Mg3Pt3Al2 (Immm)

Mg3Pt3Al2 was built from Mg3Pt3Zn2 (Immm) by replacing Zn by Al.

Structure relaxed by r2SCAN in the program VASP. Relaxed separately: PBEsol (VASP) and the machine-learned potential PET-OMat-S.

Computing times, on virtual CPUs of a shared AMD EPYC server
Method | k-points | One run
r2SCAN (VASP) | 10×10×10 | 3.2 min on 8 CPUs
PBEsol (VASP) | 10×10×10 | 2.9 min on 2 CPUs
MS1 (VASP) | 10×10×10 | 4.4 min on 6 CPUs
PET-OMat-S | n/a | under 1 s on 1 CPU
One run is the wall time to compute the 8-atom cell from scratch, at fixed geometry with those k-points, plus any analysis of its bands, orbitals and charges, which differs between methods.

The density of states is a broadened average over interpolated bands, and can be 20% or more from the value at the Fermi level itself.

The crystal is orthorhombic (Immm). Its primitive cell in extended XYZ format, in Å:
8
Lattice="0 -3.8751 0 -4.0664 0 0 2.0332 1.9376 -7.9307" pbc="T T T"
Mg 0 0 0
Mg -2.033 0 -1.872
Mg 0 -1.938 -6.059
Al -2.033 -1.938 -3.971
Al 0 0 -3.96
Pt -2.033 -1.938 0
Pt -2.033 0 -5.625
Pt 0 -1.938 -2.305

Property | Method and value
Formation energy (eV/atom) | r2SCAN gives −0.831, PBEsol gives −0.754, PET-OMat-S gives −0.774
Volume per atom (Å³) | r2SCAN gives 15.62, PBEsol gives 15.53, PET-OMat-S gives 16.09
Bulk modulus (GPa) | PET-OMat-S gives 97
Density of states at E_F (states/eV per atom) | r2SCAN gives 0.27, PBEsol gives 0.28

It has no band gap in r2SCAN, and the states at the Fermi level are mainly Pt d and Pt p.

At 0 K, PET-OMat-S finds a vibration that is very soft or unstable.